Pb4HgSe2Te3 (I4mm)

Pb4HgSe2Te3 was built from Pb4SnSe2Te3 (I4mm; itself made from PbTe by substitution) by replacing Sn by Mg, then replacing Mg by Hg.

Method
Our DFT code relaxed the cell in r2SCAN, with our DFT code's soft PAW datasets, plane waves to 500 eV, Gaussian smearing of 0.1 eV. A copy was also relaxed with PBEsol (our DFT code), the machine-learned potential PET-OMat-S and r2SCAN+rVV10 (our DFT code).

Computing times, on virtual CPUs of a shared AMD EPYC server
Method | k-points | One run
r2SCAN (our DFT code) | 8×8×8 | 2.4 min on 2 CPUs
r2SCAN (VASP) | 8×8×8 | not given
PBEsol (our DFT code) | 8×8×8 | 2.4 min on 1 CPU
HLE17 (VASP) | 8×8×8 | not given
r2SCAN+rVV10 (our DFT code) | 8×8×8 | 68 s on 2 CPUs
HISS (our DFT code) | 4×4×4 | 80 s on 4 CPUs
HSE06 (our DFT code) | 4×4×4 | 74 s on 4 CPUs
PET-OMat-S | n/a | under 1 s on 1 CPU
One run is the wall time to compute the 10-atom cell from scratch, at fixed geometry with those k-points, plus any analysis of its bands, orbitals and charges, which differs between methods.

A machine-learned potential finds that this structure, once disturbed, distorts and gains at least 18 meV per atom. The density of states is a broadened average over interpolated bands, and can be 20% or more from the value at the Fermi level itself.

Properties
Property | Method and value
Formation energy (eV/atom) | r2SCAN gives −0.441, PBEsol gives −0.329, PET-OMat-S gives −0.364, r2SCAN+rVV10 gives −0.432
Volume per atom (Å³) | r2SCAN gives 32.00, PBEsol gives 30.25, PET-OMat-S gives 32.67, r2SCAN+rVV10 gives 30.96
Density of states at E_F (states/eV per atom) | r2SCAN gives 0.36, PBEsol gives 0.30, r2SCAN+rVV10 gives 0.32

It has no band gap in r2SCAN.

Stability
At 0 K, PET-OMat-S finds a vibration that is very soft or unstable.

Structure
The crystal is tetragonal (I4mm). Its primitive cell in POSCAR format:
Pb4HgSe2Te3
1.0
0 -4.4305 0
-4.4305 0 0
2.2153 -2.2153 -16.3006
Se Hg Te Pb
2 1 3 4
Direct
0.6036 0.3964 0.7928
0.4044 0.5956 0.1912
0.2984 0.7016 0.4032
0.0031 0.9969 0.9939
0.2018 0.7982 0.5963
0.8023 0.1977 0.3954
0.1013 0.8987 0.7974
0.6932 0.3068 0.6137
0.899 0.101 0.202
0.493 0.507 0.0141